Rb4SrMn3F12 (R-3m)

The starting structure is that of Cs4CaMg3F12 (R-3m), with Mg replaced by Mn, Ca replaced by Sr, and Cs replaced by Rb.

VASP relaxed the atoms and the lattice in PBE+U, with PBE PAW potentials (F, Mn_pv, Rb_sv, Sr_sv), a 520 eV cutoff, Gaussian smearing of 0.05 eV, U = 3.9 eV on Mn d and 4×4×4 k-points along the computed cell's own vectors. r2SCAN was run once at that geometry, with no U, from the same starting spins. The spins are collinear and spin–orbit coupling is left out, so no moment has an orbital part. An atom's moment is the part within a sphere round it, so the atoms' moments needn't add up to the cell's. In a test, such moments on V to Ni lay typically 0.2 to 0.4 μB from measured ordered moments. In a test, a search of spin orders like the one below ended with antiparallel spins for three in four known antiferromagnets, and with parallel ones for seven in eight ferromagnets.

Computing times, on virtual CPUs of a shared server
Method | k-points | Work | Runs | Total CPU time
PBE+U (VASP) | 4×4×4 | 1 cell of 20 atoms, relaxed | 6 | 3.9 h
r2SCAN (VASP) | 4×4×4 | 1 cell of 20 atoms, fixed geometry | 1 | 70 min
A total includes any relaxation, mostly from another method's geometry, and further runs for band edges, spin states, other properties or references, whose cells and meshes can differ.

The PBE+U formation energy is against the pure elements, each relaxed by the same method but with no U on Mn. It includes the fitted corrections of Wang et al. (2021) that the Materials Project uses: −0.462 eV for each F and −1.668 eV for each Mn. In a test on known compounds, such values lay typically 0.05 eV per atom from measured enthalpies, and over 0.18 in one case of ten. It doesn't show whether the crystal is stable against other compounds.

The crystal is trigonal (R-3m). Its 20-atom cell in POSCAR format:
Rb4SrMn3F12
1.0
-6.339 0 0
3.1695 -5.4897 0
3.1695 1.8299 10.8714
F Mn Rb Sr
12 3 4 1
Direct
0.9236 0.7077 0.1395
0.4318 0.2159 0.1395
0.9236 0.2159 0.1395
0.5682 0.7841 0.8605
0.0764 0.2923 0.8605
0.0764 0.7841 0.8605
0.2153 0.6077 0.3742
0.7665 0.6077 0.3742
0.7665 0.1588 0.3742
0.2335 0.8412 0.6258
0.2335 0.3923 0.6258
0.7847 0.3923 0.6258
0 0.5 0.5
0.8227 0.4113 0.234
0.1773 0.5887 0.766
0.2603 0.1301 0.3904
0.7397 0.8699 0.6096
0.4571 0.7285 0.1856
0.5429 0.2715 0.8144
0 0 0

Spin moments in μB, in the same order of atoms:
PBE+U: 0.03 0.03 0.03 0.03 0.03 0.03 −0.01 −0.01 −0.01 −0.01 −0.01 −0.01 −4.65 4.66 4.66 0.00 0.00 0.00 0.00 0.01
r2SCAN: 0.04 0.04 0.04 0.04 0.04 0.04 −0.01 −0.01 −0.01 −0.01 −0.01 −0.01 −4.59 4.60 4.60 0.00 0.00 0.00 0.00 0.01

Property | Method and value
Net spin moment of the 20-atom cell | PBE+U gives 5.00 μB, r2SCAN gives 5.00 μB
Formation energy | PBE+U gives −3.162 eV/atom
Volume | PBE+U gives 18.92 Å³ per atom

In PBE+U the state given has antiparallel spins that don't cancel, and a gap at the computed k-points. Its spins started with sizes of 5 μB on Mn. The crystal was first relaxed from a start with parallel spins, and two other patterns of signs were then tried at that geometry. The lower lay 12 meV per atom of Mn below the first state, so it was relaxed in its turn and is the one given. The first had parallel spins, with a net moment of 15.00 μB for this cell. An order that wasn't tried may lie lower. The relaxation kept the symmetry of the atoms and their starting spins. Any distortions of under 0.02 Å were then averaged out.